Relaxed structures: Zr3TiN

In Zr3TiN, one Ti atom in 7 was replaced by Fe or Hf. All runs used one cell of 35 atoms, in which the atoms and the lattice relaxed.

Fe substituting for Ti in Zr3TiN (R-3m), 1 in 7, spin-polarized, relaxed in r2SCAN:
{"group": "R-3", "cell": {"a": 16.804, "c": 7.78}, "sites": [["Fe", "3a", 0, 0, 0], ["N", "3b", 0, 0, 0.5], ["N", "18f", 0.0473, 0.8102, 0.1658], ["Ti", "18f", 0.0473, 0.8084, 0.663], ["Zr", "9e", 0, 0.5, 0], ["Zr", "18f", 0.0214, 0.9035, 0.333], ["Zr", "18f", 0.0223, 0.4051, 0.3391], ["Zr", "18f", 0.0695, 0.2115, 0.0039]]}

Fe substituting for Ti in Zr3TiN (R-3m), 1 in 7, spin-polarized, relaxed in PBEsol:
{"group": "R-3", "cell": {"a": 16.61, "c": 7.693}, "sites": [["Fe", "3a", 0, 0, 0], ["N", "3b", 0, 0, 0.5], ["N", "18f", 0.0475, 0.81, 0.1661], ["Ti", "18f", 0.0475, 0.8086, 0.6635], ["Zr", "9e", 0, 0.5, 0], ["Zr", "18f", 0.0218, 0.9041, 0.3318], ["Zr", "18f", 0.023, 0.4054, 0.3374], ["Zr", "18f", 0.0698, 0.2114, 0.0027]]}

Hf substituting for Ti in Zr3TiN (R-3m), 1 in 7, relaxed in r2SCAN:
{"group": "R-3", "cell": {"a": 16.849, "c": 7.803}, "sites": [["Hf", "3a", 0, 0, 0], ["N", "3b", 0, 0, 0.5], ["N", "18f", 0.0477, 0.8092, 0.167], ["Ti", "18f", 0.0477, 0.81, 0.6678], ["Zr", "9e", 0, 0.5, 0], ["Zr", "18f", 0.0242, 0.4045, 0.3314], ["Zr", "18f", 0.0245, 0.9046, 0.3349], ["Zr", "18f", 0.0723, 0.2161, 0.999]]}

Hf substituting for Ti in Zr3TiN (R-3m), 1 in 7, relaxed in PBEsol:
{"group": "R-3", "cell": {"a": 16.674, "c": 7.721}, "sites": [["Hf", "3a", 0, 0, 0], ["N", "3b", 0, 0, 0.5], ["N", "18f", 0.0477, 0.8093, 0.1669], ["Ti", "18f", 0.0477, 0.8099, 0.6679], ["Zr", "9e", 0, 0.5, 0], ["Zr", "18f", 0.0243, 0.4045, 0.3312], ["Zr", "18f", 0.0247, 0.9047, 0.335], ["Zr", "18f", 0.0724, 0.2163, 0.9988]]}

Hf substituting for Ti in Zr3TiN (R-3m), 1 in 7, relaxed in HSE06:
{"group": "R-3", "cell": {"a": 16.802, "c": 7.778}, "sites": [["Hf", "3a", 0, 0, 0], ["N", "3b", 0, 0, 0.5], ["N", "18f", 0.0477, 0.8092, 0.167], ["Ti", "18f", 0.0477, 0.8099, 0.6678], ["Zr", "9e", 0, 0.5, 0], ["Zr", "18f", 0.0243, 0.4045, 0.3311], ["Zr", "18f", 0.0246, 0.9045, 0.3353], ["Zr", "18f", 0.0725, 0.2165, 0.9989]]}
